Relaxed structures: Pd8Au2Te

Films of Pd8Au2Te with (110) faces were cut to different thicknesses. Each has the bulk's composition, and bare surfaces. Indices refer to the conventional cell of the ordered crystal (C2/m). The in-plane lattice was held at the bulk's, and all atoms relaxed.

The (110) surface of Pd8Au2Te (C2/m), 3.9 Å film, relaxed in r2SCAN:
11
Lattice="6.1188 0.036 0 -1.6912 7.2381 0 0 0 16.5419" pbc="T T F"
Pd 1.722 0.051 6.646
Pd 3.835 5.83 6.865
Au 1.253 4.871 7.213
Pd 5.01 3.504 7.55
Pd 2.339 2.349 8.107
Te 0.007 1.158 8.271
Pd 2.102 7.241 8.434
Pd -0.569 6.086 8.992
Au 3.188 4.719 9.329
Pd 0.606 3.76 9.677
Pd 4.41 2.301 9.896

The (110) surface of Pd8Au2Te (C2/m), 3.9 Å film, relaxed in PBEsol:
11
Lattice="6.1411 0.0001 0 -1.7393 7.1533 0 0 0 16.5419" pbc="T T F"
Pd 1.765 0.016 6.692
Pd 3.793 5.811 6.918
Au 1.255 4.784 7.219
Pd 4.993 3.483 7.558
Pd 2.372 2.309 8.057
Te 0 1.143 8.271
Pd 2.03 7.13 8.485
Pd -0.592 5.956 8.983
Au 3.147 4.655 9.323
Pd 0.609 3.628 9.624
Pd 4.377 2.27 9.85

The (110) surface of Pd8Au2Te (C2/m), 7.8 Å film, relaxed in r2SCAN:
22
Lattice="6.1188 0.036 0 -1.6912 7.2381 0 0 0 20.4206" pbc="T T F"
Pd 0.101 7.245 6.621
Pd 3.831 5.85 6.917
Au 1.28 4.816 7.173
Pd 5.046 3.46 7.641
Pd 2.468 2.437 7.898
Te 0.047 1.081 8.192
Pd 3.734 0.048 8.515
Pd -0.482 5.944 8.972
Au 3.146 4.742 9.336
Pd 0.664 3.578 9.746
Pd 4.308 2.364 10.12
Pd 1.831 1.146 10.3
Pd 3.784 7.17 10.674
Au 1.302 6.006 11.085
Pd 4.93 4.804 11.449
Pd 2.405 3.462 11.905
Te -0.027 2.393 12.228
Pd 3.67 1.073 12.523
Pd 1.093 0.05 12.78
Au 3.167 5.932 13.248
Pd 0.616 4.898 13.504
Pd 4.346 3.503 13.8

The (110) surface of Pd8Au2Te (C2/m), 7.8 Å film, relaxed in PBEsol:
22
Lattice="6.1411 0.0001 0 -1.7393 7.1533 0 0 0 20.4206" pbc="T T F"
Pd 0.055 7.135 6.694
Pd 3.795 5.775 6.977
Au 1.257 4.738 7.239
Pd 5.025 3.414 7.684
Pd 2.472 2.392 7.926
Te 0.024 1.085 8.217
Pd 3.733 0.029 8.544
Pd -0.526 5.857 9.001
Au 3.118 4.669 9.36
Pd 0.639 3.494 9.761
Pd 4.291 2.32 10.12
Pd 1.85 1.109 10.3
Pd 3.763 7.087 10.66
Au 1.284 5.913 11.06
Pd 4.928 4.725 11.42
Pd 2.408 3.4 11.876
Te -0.024 2.344 12.204
Pd 3.669 1.037 12.494
Pd 1.116 0.014 12.737
Au 3.145 5.844 13.181
Pd 0.607 4.807 13.444
Pd 4.347 3.447 13.727

The (110) surface of Pd8Au2Te (C2/m), 11.6 Å film, relaxed in r2SCAN:
33
Lattice="6.1188 0.036 0 -1.6912 7.2381 0 0 0 24.2993" pbc="T T F"
Pd 1.822 0.016 6.578
Pd 3.845 5.867 6.893
Au 1.298 4.827 7.133
Pd 5.053 3.462 7.584
Pd 2.472 2.428 7.86
Te 0.036 1.062 8.13
Pd 3.727 0.033 8.52
Pd -0.47 5.96 8.953
Au 3.179 4.741 9.314
Pd 0.688 3.607 9.668
Pd 4.324 2.331 10.032
Pd 1.806 1.158 10.301
Pd 3.805 7.122 10.704
Au 1.297 5.995 11.08
Pd 4.982 4.716 11.468
Pd 2.473 3.525 11.821
Te 0.013 2.316 12.15
Pd 3.672 1.143 12.478
Pd -0.527 7.19 12.831
Au 3.157 5.912 13.22
Pd 0.65 4.784 13.596
Pd 4.339 3.51 13.999
Pd 1.822 2.338 14.267
Pd 5.458 1.061 14.631
Au 1.275 7.165 14.985
Pd -1.195 5.911 15.346
Pd 2.419 4.635 15.779
Te -0.009 3.571 16.17
Pd 3.674 2.24 16.439
Pd 1.092 1.206 16.715
Au 3.156 7.079 17.166
Pd 0.61 6.04 17.406
Pd 4.324 4.652 17.721

The (110) surface of Pd8Au2Te (C2/m), 11.6 Å film, relaxed in PBEsol:
33
Lattice="6.1411 0.0001 0 -1.7393 7.1533 0 0 0 24.2993" pbc="T T F"
Pd 0.061 7.148 6.694
Pd 3.794 5.8 6.991
Au 1.266 4.754 7.228
Pd 5.022 3.43 7.661
Pd 2.468 2.387 7.922
Te 0.001 1.078 8.207
Pd 3.71 0.014 8.582
Pd -0.52 5.865 9.021
Au 3.138 4.675 9.37
Pd 0.658 3.522 9.715
Pd 4.296 2.296 10.063
Pd 1.826 1.12 10.335
Pd 3.775 7.044 10.711
Au 1.271 5.898 11.102
Pd 4.968 4.644 11.479
Pd 2.469 3.467 11.828
Te 0 2.286 12.15
Pd 3.672 1.105 12.471
Pd -0.566 7.081 12.82
Au 3.13 5.827 13.197
Pd 0.627 4.681 13.589
Pd 4.315 3.452 13.964
Pd 1.845 2.276 14.236
Pd 5.483 1.05 14.585
Au 1.263 7.05 14.929
Pd -1.22 5.859 15.278
Pd 2.431 4.557 15.717
Te -0.001 3.493 16.093
Pd 3.673 2.184 16.377
Pd 1.119 1.141 16.638
Au 3.136 6.971 17.071
Pd 0.607 5.925 17.308
Pd 4.341 4.577 17.605
